Relaxed structures: ZrNb2CrC4

Films of ZrNb2CrC4 with (11-20) faces were cut to different thicknesses. Each has the bulk's composition, and bare surfaces. The in-plane lattice was held at the bulk's, and all atoms relaxed.

The (11-20) surface of ZrNb2CrC4 (R3m), 4.7 Å film, spin-polarized, relaxed in PBEsol:
24
Lattice="10.1798 0 0 -0.973 5.3634 0 0 0 16.1472" pbc="T T F"
C 8.439 0.23 6.395
Zr 9.626 2.816 6.492
C 3.302 3.399 6.505
C 0.42 4.783 6.502
C 6.229 2.035 6.57
Nb 2.356 1.386 6.67
Nb 4.244 5.36 6.665
Cr 6.878 3.954 6.867
Zr 10.046 0.063 8.074
C 3.768 0.689 8.074
Cr 7.284 1.489 8.074
C 0.902 2.099 8.074
Nb 4.632 2.682 8.074
C 8.23 3.292 8.074
Nb 1.828 4.101 8.074
C 5.587 4.702 8.074
Cr 6.878 3.954 9.28
Nb 2.356 1.386 9.477
Nb 4.244 5.36 9.482
C 6.229 2.035 9.577
C 3.302 3.399 9.643
C 0.42 4.783 9.645
Zr 9.626 2.816 9.656
C 8.439 0.23 9.752

The (11-20) surface of ZrNb2CrC4 (R3m), 4.7 Å film, spin-polarized, relaxed in r2SCAN (doubtful):
24
Lattice="10.2956 -0.002 0 -0.9851 5.4303 0 0 0 16.1472" pbc="T T F"
C 8.483 0.128 6.404
C 6.253 2.064 6.496
Zr -0.525 2.969 6.465
C 3.326 3.429 6.497
C 0.412 4.881 6.512
Nb 5.291 0.029 6.643
Nb 2.404 1.444 6.679
Cr 6.944 3.913 6.863
Zr 10.153 0.109 8.074
C 3.855 0.71 8.074
Cr 7.439 1.349 8.074
C 0.914 2.17 8.074
Nb 4.694 2.718 8.074
C 8.348 3.308 8.074
Nb 1.874 4.19 8.074
C 5.601 4.73 8.074
Cr 6.944 3.913 9.284
Nb 5.291 0.029 9.504
Nb 2.404 1.444 9.468
C 0.412 4.881 9.635
C 8.483 0.128 9.743
C 6.253 2.064 9.652
Zr -0.525 2.969 9.682
C 3.326 3.429 9.65

The (11-20) surface of ZrNb2CrC4 (R3m), 6.3 Å film, spin-polarized, relaxed in PBEsol:
32
Lattice="10.1798 0 0 -0.973 5.3634 0 0 0 17.7209" pbc="T T F"
C 8.245 0.349 6.527
C 6.237 2.11 6.512
Zr 9.519 2.767 6.496
C 3.305 3.328 6.522
C 0.457 4.763 6.483
Nb 5.377 0.093 6.69
Nb 2.358 1.359 6.675
Cr 6.837 3.918 6.936
C 0.888 2.066 7.947
Nb 1.879 4.059 7.94
Zr 10.083 0.027 8.004
C 3.782 0.684 8.024
Nb 4.656 2.669 8.022
C 8.195 3.307 8.086
C 5.602 4.698 8.143
Cr 7.386 1.347 8.211
Cr 6.899 4.028 9.51
C 8.682 0.625 9.635
C 6.089 2.016 9.578
Zr 9.596 2.709 9.717
C 3.296 3.366 9.697
Nb 4.17 5.351 9.698
Nb 2.366 1.378 9.781
C 0.401 4.748 9.774
Cr 7.324 1.236 10.784
Nb 4.89 2.775 11.03
Nb 1.872 4.041 11.046
Zr 10.006 0.085 11.224
C 3.791 0.646 11.198
C 0.944 2.081 11.238
C 7.759 3.03 11.194
C 5.751 4.792 11.209

The (11-20) surface of ZrNb2CrC4 (R3m), 6.3 Å film, spin-polarized, relaxed in r2SCAN (doubtful):
32
Lattice="10.2956 -0.002 0 -0.9851 5.4303 0 0 0 17.7209" pbc="T T F"
C 8.499 0.228 6.436
C 6.22 2.106 6.525
Zr 9.672 2.849 6.462
C 3.308 3.373 6.523
C 0.461 4.826 6.489
Nb 5.384 0.113 6.679
Nb 2.377 1.381 6.67
Cr 6.924 3.996 6.936
C 0.898 2.099 7.91
Nb 1.905 4.116 7.908
Zr 10.194 0.04 7.995
C 3.801 0.699 8.009
Nb 4.699 2.706 8.007
Cr 7.478 1.354 8.069
C 8.299 3.345 8.059
C 5.646 4.762 8.11
C 6.139 2.046 9.611
C 8.792 0.63 9.662
Zr 9.701 2.755 9.726
C 3.309 3.414 9.712
Cr 6.985 4.069 9.652
Nb 4.206 5.421 9.714
Nb 2.397 1.401 9.813
C 0.405 4.814 9.811
Cr 7.417 1.281 10.785
Nb 4.891 2.828 11.042
Nb 1.885 4.096 11.051
C 3.8 0.658 11.197
C 0.954 2.111 11.232
C 5.727 4.822 11.196
Zr 10.164 0.134 11.259
C 8.007 2.943 11.285

The (11-20) surface of ZrNb2CrC4 (R3m), 7.9 Å film, spin-polarized, relaxed in PBEsol:
40
Lattice="10.1798 0 0 -0.973 5.3634 0 0 0 19.2945" pbc="T T F"
C 6.188 1.95 6.434
Zr -0.49 2.915 6.436
C 3.345 3.355 6.525
C 0.416 4.813 6.489
Nb 5.332 0.015 6.725
Nb 2.396 1.421 6.672
Cr 6.876 3.592 6.903
C 7.646 0.087 6.987
Zr 10.005 0.074 8.019
C 0.954 2.089 7.963
Nb 1.891 4.113 7.964
C 3.79 0.729 8.051
Nb 4.725 2.671 8.065
C 8.266 3.295 8.076
C 5.85 4.795 8.125
Cr 7.315 1.507 8.287
Nb 5.21 0.038 9.647
C 8.601 0.696 9.647
Nb 2.358 1.387 9.647
C 6.071 2.074 9.647
Zr -0.471 2.745 9.647
C 3.312 3.422 9.647
Cr 6.97 3.854 9.647
C 0.42 4.802 9.647
Cr 7.315 1.507 11.007
C 3.79 0.729 11.244
Nb 4.725 2.671 11.229
C 8.266 3.295 11.219
C 5.85 4.795 11.17
Zr 10.005 0.074 11.275
C 0.954 2.089 11.331
Nb 1.891 4.113 11.33
C 7.646 0.087 12.307
Cr 6.876 3.592 12.391
Nb 5.332 0.015 12.569
Nb 2.396 1.421 12.622
C 3.345 3.355 12.77
C 0.416 4.813 12.805
C 6.188 1.95 12.86
Zr -0.49 2.915 12.858

The (11-20) surface of ZrNb2CrC4 (R3m), 7.9 Å film, spin-polarized, relaxed in r2SCAN (doubtful):
40
Lattice="10.2956 -0.002 0 -0.9851 5.4303 0 0 0 19.2945" pbc="T T F"
C 6.211 1.964 6.405
Zr -0.439 2.965 6.392
C 3.359 3.404 6.519
C 0.419 4.876 6.476
Nb 2.406 1.459 6.646
Nb 5.4 0.025 6.694
Cr 6.952 3.621 6.791
C 7.712 0.056 6.999
Nb 1.923 4.185 7.937
Zr 10.134 0.062 8.01
C 3.829 0.735 8.011
C 0.975 2.118 7.958
Nb 4.783 2.682 8.037
C 8.37 3.315 8.015
C 5.852 4.828 8.088
Cr 7.427 1.507 8.285
Nb 5.241 0.009 9.647
C 8.738 0.733 9.647
Nb 2.405 1.42 9.647
C 6.168 2.099 9.647
Zr -0.476 2.788 9.647
C 3.358 3.462 9.647
Cr 7.052 4.009 9.647
C 0.416 4.871 9.647
Cr 7.427 1.507 11.01
C 5.852 4.828 11.207
Zr 10.134 0.062 11.285
C 3.829 0.735 11.283
C 0.975 2.118 11.336
Nb 4.783 2.682 11.257
C 8.37 3.315 11.279
Nb 1.923 4.185 11.357
C 7.712 0.056 12.296
Cr 6.952 3.621 12.503
Nb 5.4 0.025 12.601
Nb 2.406 1.459 12.648
C 3.359 3.404 12.775
C 0.419 4.876 12.818
C 6.211 1.964 12.889
Zr -0.439 2.965 12.903
